Relaxed structures: ZnIn2O4

A uniaxial stress strained ZnIn2O4 along [111]. Positive strain is tensile. Indices refer to the conventional cell of the ordered crystal (Fd-3m). The atoms and the rest of the lattice relaxed, so that the only stress is the imposed one.

ZnIn2O4 (Fd-3m), -1% uniaxial strain along [111], relaxed in PBE (VASP):
{"group": "R-3m", "cell": {"a": 6.421, "c": 15.526}, "sites": [["In", "3a", 0, 0, 0], ["In", "9d", 0, 0.5, 0.5], ["O", "6c", 0, 0, 0.2439], ["O", "18h", 0.0162, 0.5081, 0.7521], ["Zn", "6c", 0, 0, 0.3756]]}

ZnIn2O4 (Fd-3m), +1% uniaxial strain along [111], relaxed in PBE (VASP):
{"group": "R-3m", "cell": {"a": 6.385, "c": 15.839}, "sites": [["In", "3b", 0, 0, 0.5], ["In", "9e", 0, 0.5, 0], ["O", "6c", 0, 0, 0.2563], ["O", "18h", 0.0166, 0.5083, 0.252], ["Zn", "6c", 0, 0, 0.1255]]}

ZnIn2O4 (Fd-3m), +2% uniaxial strain along [111], relaxed in PBE (VASP):
{"group": "R-3m", "cell": {"a": 6.367, "c": 15.996}, "sites": [["In", "3b", 0, 0, 0.5], ["In", "9e", 0, 0.5, 0], ["O", "6c", 0, 0, 0.2565], ["O", "18h", 0.0169, 0.5084, 0.252], ["Zn", "6c", 0, 0, 0.1259]]}

ZnIn2O4 (Fd-3m), +2% uniaxial strain along [111], other dimensions held, relaxed in PBE (VASP):
{"group": "R-3m", "cell": {"a": 6.402, "c": 15.996}, "sites": [["In", "3a", 0, 0, 0], ["In", "9d", 0, 0.5, 0.5], ["O", "6c", 0, 0, 0.2433], ["O", "18h", 0.0174, 0.5087, 0.7521], ["Zn", "6c", 0, 0, 0.3743]]}
